Relaxed structures: Sc4GaAl3N8

One point defect at a time was put into Sc4GaAl3N8: Ga interstitial; H interstitial. The perfect cell has 32 atoms. Its lattice was held, and the atoms relaxed.

Sc4GaAl3N8 (Cm), relaxed in r2SCAN:
{"group": "Cm", "cell": {"a": 11.418, "b": 3.346, "c": 11.427, "beta": 117.18}, "sites": [["Al", "2a", 0.0289, 0, 0.2845], ["Al", "2a", 0.0705, 0.5, 0.0777], ["Al", "2a", 0.2905, 0, 0.0422], ["Ga", "2a", 0.35, 0.5, 0.8443], ["N", "2a", 0.1681, 0, 0.1181], ["N", "2a", 0.2073, 0, 0.4194], ["N", "2a", 0.2174, 0.5, 0.659], ["N", "2a", 0.2568, 0.5, 0.9529], ["N", "2a", 0.4319, 0.5, 0.3862], ["N", "2a", 0.4514, 0, 0.8983], ["N", "2a", 0.4727, 0, 0.1838], ["N", "2a", 0.4995, 0.5, 0.6801], ["Sc", "2a", 0.0639, 0.5, 0.7943], ["Sc", "2a", 0.1037, 0, 0.5735], ["Sc", "2a", 0.3083, 0.5, 0.535], ["Sc", "2a", 0.3191, 0, 0.3109]]}

Sc4GaAl3N8 (Cm), relaxed in PBEsol:
{"group": "Cm", "cell": {"a": 11.243, "b": 3.357, "c": 11.268, "beta": 115.85}, "sites": [["Al", "2a", 0.2104, 0.5, 0.9592], ["Al", "2a", 0.43, 0, 0.9227], ["Al", "2a", 0.4696, 0.5, 0.7153], ["Ga", "2a", 0.1483, 0, 0.1579], ["N", "2a", 0.0009, 0, 0.3191], ["N", "2a", 0.0303, 0.5, 0.8142], ["N", "2a", 0.0488, 0.5, 0.102], ["N", "2a", 0.0698, 0, 0.6103], ["N", "2a", 0.2446, 0, 0.0468], ["N", "2a", 0.2844, 0, 0.3409], ["N", "2a", 0.2921, 0.5, 0.5788], ["N", "2a", 0.3343, 0.5, 0.8795], ["Sc", "2a", 0.179, 0.5, 0.6905], ["Sc", "2a", 0.189, 0, 0.4666], ["Sc", "2a", 0.3949, 0.5, 0.4281], ["Sc", "2a", 0.4335, 0, 0.2081]]}

Sc4GaAl3N8 (Cm), relaxed in r2SCAN+SOC:
{"group": "Cm", "cell": {"a": 11.421, "b": 3.346, "c": 11.431, "beta": 117.22}, "sites": [["Al", "2a", 0.2094, 0.5, 0.9578], ["Al", "2a", 0.4294, 0, 0.9223], ["Al", "2a", 0.4712, 0.5, 0.7155], ["Ga", "2a", 0.1499, 0, 0.1557], ["N", "2a", 0.0006, 0, 0.3199], ["N", "2a", 0.0271, 0.5, 0.8162], ["N", "2a", 0.0486, 0.5, 0.1017], ["N", "2a", 0.0681, 0, 0.6139], ["N", "2a", 0.2432, 0, 0.0471], ["N", "2a", 0.2827, 0, 0.341], ["N", "2a", 0.2927, 0.5, 0.5806], ["N", "2a", 0.3318, 0.5, 0.882], ["Sc", "2a", 0.181, 0.5, 0.6891], ["Sc", "2a", 0.1919, 0, 0.4649], ["Sc", "2a", 0.3965, 0.5, 0.4265], ["Sc", "2a", 0.436, 0, 0.2057]]}

A neutral Ga interstitial in Sc4GaAl3N8 (Cm), 32-atom cell, relaxed in r2SCAN:
33
Lattice="-5.7009 1.6731 0.3012 0 6.6925 0 -0.0485 -1.6731 -10.1769" pbc="T T T"
Al -3.655 1.626 -9.969
Al -2.99 5.024 -9.6
Al -0.058 3.498 -9.299
Al -0.183 -0.114 -9.153
N -1.153 5.017 -8.929
N -0.642 1.705 -8.767
N -4.148 1.595 -8.077
N -4.124 5.088 -8.028
Al -4.401 3.354 -7.151
Sc -1.829 1.693 -7.031
Al -4.215 6.693 -6.989
Sc -1.797 5.007 -6.927
N -2.64 3.334 -6.191
N -2.533 0.021 -6.063
N -5.561 3.342 -5.65
N -5.524 6.704 -5.637
Sc -0.491 0.022 -4.796
Sc -0.453 3.333 -4.812
Sc -3.633 3.335 -4.32
Sc -3.604 6.711 -4.231
N -1.786 3.317 -3.32
N -4.285 5.019 -3.264
N -4.325 1.684 -3.216
N -1.691 0.027 -3.116
Sc -2.112 4.975 -2.168
Sc -2.295 1.711 -2.136
Ga -5.156 1.622 -1.472
Ga -4.797 5.148 -1.466
N -0.168 4.937 -1.017
N -5.504 3.405 -0.574
Ga -1.244 3.309 -0.402
N -3.487 1.503 -0.34
N -3.257 5.108 -0.3

A neutral Ga interstitial in Sc4GaAl3N8 (Cm), 32-atom cell, relaxed in PBEsol:
33
Lattice="-5.6099 1.6784 0.3598 0 6.7137 0 0.0576 -1.6784 -10.1654" pbc="T T T"
Al -2.836 5.017 -9.578
Al -0.123 -0.098 -9.157
N -1.023 5.026 -8.894
Al -5.529 5.22 -8.942
N -0.506 1.735 -8.724
N -3.981 1.597 -8.022
N -3.917 5.109 -7.954
Al -4.272 3.366 -7.106
Sc -1.74 1.702 -7.017
Sc -1.721 5.031 -6.911
Al -4.084 6.724 -6.927
N -2.486 3.344 -6.125
N -2.396 0.033 -6.002
N -5.404 3.354 -5.575
N -5.373 6.727 -5.554
Sc -0.429 0.027 -4.8
Sc -0.411 3.343 -4.814
Sc -3.511 3.338 -4.283
Sc -3.486 6.738 -4.191
N -1.679 3.322 -3.26
N -4.183 1.688 -3.187
N -4.145 5.035 -3.223
N -1.558 0.028 -3.056
Sc -2.096 4.993 -2.161
Sc -2.204 1.717 -2.071
Ga -5.147 1.623 -1.497
Ga -4.768 5.129 -1.444
N -0.161 4.944 -1.017
N -5.46 3.397 -0.546
Ga -1.278 3.401 -0.354
N -3.449 1.484 -0.316
N -3.206 5.088 -0.262
Al -3.598 3.274 0.23

A neutral Ga interstitial in Sc4GaAl3N8 (Cm), 32-atom cell, relaxed in r2SCAN+SOC:
33
Lattice="-5.7026 1.6728 0.2993 0 6.6911 0 -0.0518 -1.6728 -10.1759" pbc="T T T"
Al -3.658 1.628 -9.967
Al -2.993 5.022 -9.599
Al -0.065 3.495 -9.297
Al -0.188 -0.112 -9.153
N -1.157 5.016 -8.928
N -0.655 1.704 -8.77
N -4.155 1.596 -8.077
N -4.131 5.085 -8.029
Al -4.4 3.353 -7.147
Sc -1.831 1.692 -7.03
Al -4.219 6.691 -6.991
Sc -1.799 5.006 -6.926
N -2.643 3.334 -6.19
N -2.537 0.02 -6.065
N -5.565 3.341 -5.652
N -5.528 6.702 -5.639
Sc -0.492 0.022 -4.795
Sc -0.454 3.333 -4.812
Sc -3.636 3.335 -4.32
Sc -3.607 6.709 -4.233
N -1.79 3.317 -3.323
N -4.289 5.019 -3.265
N -4.328 1.683 -3.215
N -1.699 0.027 -3.121
Sc -2.111 4.975 -2.169
Sc -2.297 1.711 -2.139
Ga -5.149 1.621 -1.468
Ga -4.796 5.146 -1.466
N -0.165 4.938 -1.017
N -5.502 3.403 -0.575
Ga -1.244 3.306 -0.408
N -3.482 1.504 -0.339
N -3.256 5.107 -0.301

A neutral H interstitial in Sc4GaAl3N8 (Cm), 32-atom cell, relaxed in r2SCAN:
33
Lattice="-5.7009 1.6731 0.3012 0 6.6925 0 -0.0485 -1.6731 -10.1769" pbc="T T T"
Al -3.062 4.983 -9.559
Al -3.059 1.647 -9.543
Al -0.357 -0.042 -9.352
Al -0.378 3.332 -9.344
N -1.22 1.652 -8.924
N -1.244 4.983 -8.911
N -4.333 1.618 -8.068
N -4.349 4.991 -8.09
Al -4.353 3.3 -7.063
Al -4.35 6.648 -7.031
Sc -1.783 1.615 -6.901
Sc -1.787 4.968 -6.894
N -2.647 -0.049 -6.086
N -2.645 3.29 -6.13
N -5.572 3.266 -5.6
N -5.582 6.624 -5.581
Sc -0.495 -0.076 -4.705
Sc -0.453 3.26 -4.714
Sc -3.634 3.195 -4.24
Sc -3.644 6.617 -4.191
N -4.378 1.576 -3.197
N -1.767 3.198 -3.161
N -4.31 4.889 -3.162
N -1.779 6.498 -3.105
Sc -2.376 4.835 -2.143
Sc -1.892 1.531 -2.023
H -0.541 5.457 -1.779
Ga -4.714 1.751 -1.322
Ga -4.961 4.951 -1.311
N -0.02 1.607 -1.019
N -5.678 6.69 -0.744
N -3.115 1.651 -0.274
N -3.259 4.987 -0.245

A neutral H interstitial in Sc4GaAl3N8 (Cm), 32-atom cell, relaxed in PBEsol:
33
Lattice="-5.6099 1.6784 0.3598 0 6.7137 0 0.0576 -1.6784 -10.1654" pbc="T T T"
Al -2.906 1.661 -9.511
Al -2.901 5.001 -9.528
Al -0.248 -0.035 -9.342
Al -0.263 3.348 -9.343
N -1.066 1.665 -8.883
N -1.086 5.003 -8.868
N -4.131 1.626 -7.994
N -4.144 5.009 -8.02
Al -4.229 3.313 -7.002
Al -4.226 6.67 -6.97
Sc -1.726 1.616 -6.889
Sc -1.728 4.983 -6.88
N -2.509 3.299 -6.052
N -2.513 -0.052 -6.007
N -5.438 3.269 -5.525
N -5.445 6.642 -5.506
Sc -0.466 -0.085 -4.707
Sc -0.443 3.268 -4.729
Sc -3.544 3.202 -4.197
Sc -3.549 6.616 -4.147
N -4.231 1.565 -3.144
N -1.688 3.201 -3.122
N -4.214 4.892 -3.131
N -1.691 6.486 -3.061
Sc -2.309 4.829 -2.095
Sc -1.884 1.521 -2.024
H -0.524 5.537 -1.83
Ga -4.633 1.775 -1.284
Ga -4.912 4.979 -1.297
N 0.005 5.04 -1.068
N -0.009 1.619 -1.022
N -3.034 1.66 -0.233
N -3.2 5.01 -0.213

A neutral H interstitial in Sc4GaAl3N8 (Cm), 32-atom cell, relaxed in r2SCAN+SOC:
33
Lattice="-5.7026 1.6728 0.2993 0 6.6911 0 -0.0518 -1.6728 -10.1759" pbc="T T T"
Al -3.064 4.981 -9.56
Al -3.061 1.647 -9.545
Al -0.358 -0.042 -9.351
Al -0.377 3.331 -9.34
N -1.222 1.652 -8.924
N -1.246 4.981 -8.911
N -4.336 1.618 -8.07
N -4.35 4.99 -8.09
Al -4.355 3.299 -7.064
Al -4.353 6.647 -7.033
Sc -1.785 1.615 -6.902
Sc -1.79 4.967 -6.894
N -2.651 -0.049 -6.086
N -2.648 3.29 -6.131
N -5.577 3.266 -5.602
N -5.587 6.623 -5.584
Sc -0.498 -0.076 -4.705
Sc -0.456 3.26 -4.714
Sc -3.638 3.194 -4.242
Sc -3.649 6.618 -4.193
N -4.385 1.577 -3.199
N -1.77 3.197 -3.162
N -4.315 4.889 -3.165
N -1.784 6.498 -3.107
Sc -2.385 4.835 -2.149
Sc -1.891 1.531 -2.023
H -0.549 5.452 -1.764
Ga -4.715 1.749 -1.323
Ga -4.963 4.95 -1.311
N -0.019 1.607 -1.019
N -5.672 6.689 -0.741
N -3.114 1.65 -0.276
N -3.259 4.986 -0.248
